Relaxed structures: TiO2

The amount of In in TiO2 was varied, by putting it in place of one Ti atom in cells of 36, 24 and 12 atoms. In each cell the atoms and the lattice relaxed.

TiO2 (I4/mmm), relaxed in LDA (Quantum ESPRESSO):
{"group": "I4/mmm", "cell": {"a": 8.579, "c": 3.743}, "sites": [["O", "8h", 0.1618, 0.1618, 0], ["O", "8j", 0, 0.3495, 0.5], ["Ti", "8i", 0, 0.2934, 0]]}

In substituting for Ti in TiO2 (I4/mmm), 8.33% In, spin-polarized, relaxed in LDA (Quantum ESPRESSO):
36
Lattice="4.2925 4.3495 5.6615 4.2932 -4.3502 -5.6615 -4.2932 4.3502 -5.6615" pbc="T T T"
Ti 2.52 -0.016 -7.57
O 1.385 1.391 -7.514
Ti 0 2.542 -7.535
O 2.925 -2.917 -5.661
Ti 4.291 -1.757 -5.661
O 2.964 -0.083 -5.661
O -2.786 3.08 -5.661
O 0 3.075 -5.661
O 2.787 3.078 -5.661
O 4.291 -1.337 -3.75
Ti 2.52 -0.016 -3.753
O 1.385 1.391 -3.809
Ti 0 2.542 -3.788
O -1.283 4.36 -3.768
O 1.282 4.356 -3.768
O 4.294 1.218 -3.69
O 0.001 5.568 -1.971
O 3.01 0.01 -1.893
O 5.575 0.006 -1.894
Ti 4.293 1.797 -1.896
O 2.9 2.935 -1.928
O 5.686 2.936 -1.929
O -0.002 3.013 -1.911
Ti 1.773 4.333 -1.908
O 2.907 5.739 -1.851
Ti 2.573 0.062 0
Ti 6.012 0.058 0
O 1.366 1.434 0
O 4.294 1.355 0
O 1.327 4.265 0
In 0.001 6.131 0
Ti 4.293 1.797 1.896
O 2.9 2.935 1.928
O 5.686 2.936 1.929
Ti 1.773 4.333 1.908
O 2.907 5.739 1.851

In substituting for Ti in TiO2 (I4/mmm), 12.5% In, spin-polarized, relaxed in LDA (Quantum ESPRESSO):
24
Lattice="-4.2996 4.3808 1.8868 4.2959 4.3783 1.8841 0.0023 0.0149 -7.5765" pbc="T T T"
O -2.902 2.972 -5.682
O 0.004 3.033 -5.692
O 2.903 2.973 -5.692
Ti -1.78 4.377 -5.677
Ti 1.775 4.377 -5.676
O -1.376 1.455 -3.76
O 1.379 1.451 -3.758
Ti 0.004 2.608 -3.789
O -1.297 4.381 -3.815
O 1.3 4.371 -3.813
Ti -0.005 6.21 -3.811
O -0.002 5.672 -2
O -2.787 3.095 -1.932
O 0 3.089 -1.896
O 2.791 3.1 -1.914
Ti -1.725 4.433 -1.914
Ti 1.725 4.435 -1.911
Ti -0.002 2.557 -0.013
O -1.304 4.316 0.013
O 1.299 4.32 0.013
In -0.003 6.18 0.012
O -2.917 5.769 1.856
O 2.908 5.771 1.856
O 0 5.6 1.98

In substituting for Ti in TiO2 (I4/mmm), 25% In, spin-polarized, relaxed in LDA (Quantum ESPRESSO):
12
Lattice="0 0 3.8053 4.2874 -4.5395 1.9027 4.2876 4.5395 -1.9027" pbc="T T T"
Ti 2.574 0.025 0.006
Ti 6.026 0.025 0.006
O 4.3 1.205 0.006
O 1.398 1.459 0.006
O 2.916 -3.081 1.908
Ti 4.3 -1.909 1.908
O 3.015 -0.101 1.908
O 5.585 -0.101 1.908
In 4.3 1.891 1.908
O 4.3 -1.401 3.811
O 1.512 -1.329 3.811
O 7.087 -1.33 3.811
